Trigonal CrTiO3 from first principles

This crystal was built from CrVO3 (R32; itself made from Cr2O3 by substitution) by replacing V by Ti.

Method
PBE: plane-wave DFT (VASP), gave the structure
MACE-MPA-0: machine-learned potential, relaxed for itself

Computing times, on virtual CPUs of a shared server
Method | k-points | One run
PBE (VASP) | 8×8×8 | 3.7 min on 8 CPUs
MACE-MPA-0 | n/a | under 1 s on 1 CPU
One run is the wall time to compute the 10-atom cell from scratch, at fixed geometry with those k-points, plus any analysis of its bands, orbitals and charges, which differs between methods.

To within 0.02 Å, the relaxed crystal has the higher symmetry R32. In a test of crystals so near a higher symmetry, about one in twenty had stopped over 1 meV per atom short of its minimum. The density of states is a broadened average over interpolated bands, and can be 20% or more from the value at the Fermi level itself. PBE often misses the gap of magnetic compounds like this one. Bulk CrTiO3 was computed with one antiparallel order, which can lower its symmetry. At its relaxed geometry under PBE, the parallel order ends about 55 meV per magnetic atom lower, so the moment, gap and stability given are not the ground state's.

Properties
Method | Formation energy (eV/atom) | Spin moment per atom (μB) | Volume per atom (Å³) | Density of states at E_F (states/eV per atom)
PBE | −2.410 | 0.06 | 10.23 | 0.82
MACE-MPA-0 | n/a | n/a | 11.00 | n/a

It has no band gap in PBE, and the states at the Fermi level are mainly Ti d and Cr d. Local-orbital LDA in the program CP2K has no result, as it didn't converge within the allowed steps.

Stability
At 0 K, MACE-MPA-0 finds it unstable, with imaginary vibration at the zone centre (down to 39i cm⁻¹).

Structure
{"space_group": "R3 (No. 146, hexagonal axes)", "abc_angstrom": [5.028, 5.028, 14.016], "angles": [90, 90, 120], "sites": [["O", "9b", 0.3096, 0.3117, 0.0002], ["O", "9b", 0.0191, 0.354, 0.1663], ["Ti", "3a", 0, 0, 0.5966], ["Ti", "3a", 0, 0, 0.4036], ["Cr", "3a", 0, 0, 0.9039], ["Cr", "3a", 0, 0, 0.0963]]}